Computed properties of LuSbO3 (R-3)

LuSbO3 was derived from BiSbO3 (R-3) by replacing Bi by Lu.

How was it computed?
We optimised the atoms and lattice with plane-wave r2SCAN in VASP, keeping the symmetry. We then ran the hybrid HSE06@PBE (GPAW) on the result. For comparison we relaxed it with PBEsol (VASP).

Computing times, on virtual CPUs of a shared server
Method | k-points | One run
r2SCAN (VASP) | 5×5×5 | not given
r2SCAN (GPAW) | 5×5×5 | 15 min on 8 CPUs
PBEsol (VASP) | 5×5×5 | not given
MS2 (VASP) | 5×5×5 | not given
HSE06@PBE (GPAW) | 3×3×3 | 3.8 min on 4 CPUs
One run is the wall time to compute the 10-atom cell from scratch, at fixed geometry with those k-points, plus any analysis of its bands, orbitals and charges, which differs between methods.

The HSE06@PBE k-mesh misses a band edge, which was reached by a step of 0.42 eV along the r2SCAN bands.

Where are the atoms?
The crystal is trigonal (R-3). Its primitive cell in POSCAR format:
LuSbO3
1.0
2.9868 1.7245 4.909
-2.9868 1.7245 4.909
0 -3.4489 4.909
O Sb Lu
6 2 2
Direct
0.1791 0.544 0.043
0.043 0.1791 0.544
0.544 0.043 0.1791
0.456 0.957 0.8209
0.957 0.8209 0.456
0.8209 0.456 0.957
0.6559 0.6559 0.6559
0.3441 0.3441 0.3441
0.8636 0.8636 0.8636
0.1364 0.1364 0.1364

What does the calculation predict?
Property | Method and value
Band gap (eV) | r2SCAN gives 3.41, HSE06@PBE gives 4.32, PBEsol gives 2.77
Formation energy (eV/atom) | r2SCAN gives −2.568, PBEsol gives −2.425
Volume per atom (Å³) | r2SCAN gives 15.17, PBEsol gives 14.45
Harmonic-mean electron mass (m_e) | r2SCAN gives 0.647, PBEsol gives 0.609

In r2SCAN the gap is indirect; the valence edge is mainly O p. The machine-learned potential MACE-MPA-0 disagrees on the volume per atom, giving 16.35 Å³.

What is known of its stability?
At 0 K, the machine-learned potential MACE-MPA-0 finds no imaginary vibration in a supercell of 80 atoms.